Relaxed structures: AgCuAs2S2

Films of AgCuAs2S2 with (100) faces were cut to different thicknesses. Each has the bulk's composition, and bare surfaces. Indices refer to the conventional cell of the ordered crystal (Pmn21). The in-plane lattice was held at the bulk's, and all atoms relaxed.

AgCuAs2S2 (Pmn21), relaxed in PBE (GPAW):
{"group": "Pmn2_1", "cell": {"a": 3.893, "b": 11.885, "c": 5.706}, "sites": [["Ag", "2a", 0, 0.9146, 0.0772], ["As", "2a", 0, 0.2779, 0.152], ["As", "2a", 0, 0.7452, 0.3627], ["Cu", "2a", 0, 0.429, 0.4453], ["S", "2a", 0, 0.1004, 0.292], ["S", "2a", 0, 0.5749, 0.1708]]}

The (100) surface of AgCuAs2S2 (Pmn21), 3.9 Å film, relaxed in PBE (GPAW):
12
Lattice="11.8849 0 0 0 5.7057 0 0 0 14.9467" pbc="T T F"
S 10.519 4.678 6.195
S 4.816 3.853 6.442
As 8.541 3.636 6.523
As 2.848 4.977 6.693
Ag 0.568 3.563 7.233
Cu 6.58 4.967 7.232
Ag 11.317 0.711 7.714
Cu 5.305 2.115 7.715
As 9.037 2.125 8.254
As 3.344 0.783 8.423
S 7.069 1.001 8.504
S 1.366 1.825 8.751

The (100) surface of AgCuAs2S2 (Pmn21), 5.8 Å film, relaxed in PBE (GPAW):
18
Lattice="11.8849 0 0 0 5.7057 0 0 0 16.8933" pbc="T T F"
S 10.519 4.711 6.274
S 4.851 3.819 6.464
Ag 0.625 3.522 6.898
As 8.681 3.767 7.131
As 2.964 4.852 7.148
Cu 6.571 4.984 7.146
Ag 11.428 0.086 8.447
S 6.983 1.062 8.447
As 3.565 1.181 8.447
As 9.201 1.717 8.447
S 1.353 1.757 8.447
Cu 5.514 2.797 8.447
As 2.964 4.852 9.745
Cu 6.571 4.984 9.748
As 8.681 3.767 9.763
Ag 0.625 3.522 9.995
S 4.851 3.819 10.43
S 10.519 4.711 10.619

The (100) surface of AgCuAs2S2 (Pmn21), 7.8 Å film, relaxed in PBE (GPAW):
24
Lattice="11.8849 0 0 0 5.7057 0 0 0 18.84" pbc="T T F"
S 10.468 4.753 6.238
As 8.562 3.579 6.347
As 3.048 5.036 6.467
S 4.845 3.671 6.575
Ag 0.779 3.785 6.945
Cu 6.638 4.885 7.145
S 1.181 1.729 8.324
As 8.947 2.124 8.283
Ag 10.864 0.285 8.391
As 3.265 0.81 8.412
S 6.902 1.025 8.371
Cu 5 2.551 8.568
Cu 6.885 5.404 10.272
Ag 1.021 3.138 10.449
As 8.619 3.663 10.428
S 4.983 3.878 10.469
S 10.703 4.582 10.516
As 2.938 4.977 10.557
Cu 5.246 2.032 11.695
Ag 11.106 0.932 11.895
S 7.04 0.818 12.265
As 8.837 2.183 12.373
As 3.323 0.726 12.493
S 1.417 1.9 12.602
